Relaxed structures: HfW3C2

Biaxial strain was applied to HfW3C2 in the (0001) plane. Positive strain is tensile. Indices refer to the conventional cell of the ordered crystal (P63/mmc). The atoms and the rest of the lattice relaxed, so that the only stress is the imposed one.

HfW3C2 (P63/mmc), -2% biaxial strain in the (0001) plane, relaxed in PBEsol (VASP):
{"group": "P6_3/mmc", "cell": {"a": 2.977, "c": 20.15}, "sites": [["C", "4f", "1/3", "2/3", 0.0655], ["Hf", "2b", 0, 0, 0.25], ["W", "2a", 0, 0, 0], ["W", "4f", "1/3", "2/3", 0.625]]}

HfW3C2 (P63/mmc), -1% biaxial strain in the (0001) plane, relaxed in PBEsol (VASP):
{"group": "P6_3/mmc", "cell": {"a": 3.008, "c": 19.967}, "sites": [["C", "4f", "1/3", "2/3", 0.0656], ["Hf", "2b", 0, 0, 0.25], ["W", "2a", 0, 0, 0], ["W", "4f", "1/3", "2/3", 0.6248]]}

HfW3C2 (P63/mmc), +1% biaxial strain in the (0001) plane, relaxed in PBEsol (VASP):
{"group": "P6_3/mmc", "cell": {"a": 3.069, "c": 19.588}, "sites": [["C", "4f", "1/3", "2/3", 0.0659], ["Hf", "2b", 0, 0, 0.25], ["W", "2a", 0, 0, 0], ["W", "4f", "1/3", "2/3", 0.6245]]}

HfW3C2 (P63/mmc), +2% biaxial strain in the (0001) plane, relaxed in PBEsol (VASP):
{"group": "P6_3/mmc", "cell": {"a": 3.099, "c": 19.399}, "sites": [["C", "4f", "1/3", "2/3", 0.0661], ["Hf", "2b", 0, 0, 0.25], ["W", "2a", 0, 0, 0], ["W", "4f", "1/3", "2/3", 0.6243]]}

HfW3C2 (P63/mmc), +2% biaxial strain in the (0001) plane, other dimensions held, relaxed in PBEsol (VASP):
{"group": "P6_3/mmc", "cell": {"a": 3.099, "c": 19.773}, "sites": [["C", "4f", "1/3", "2/3", 0.0655], ["Hf", "2b", 0, 0, 0.25], ["W", "2a", 0, 0, 0], ["W", "4f", "1/3", "2/3", 0.6234]]}
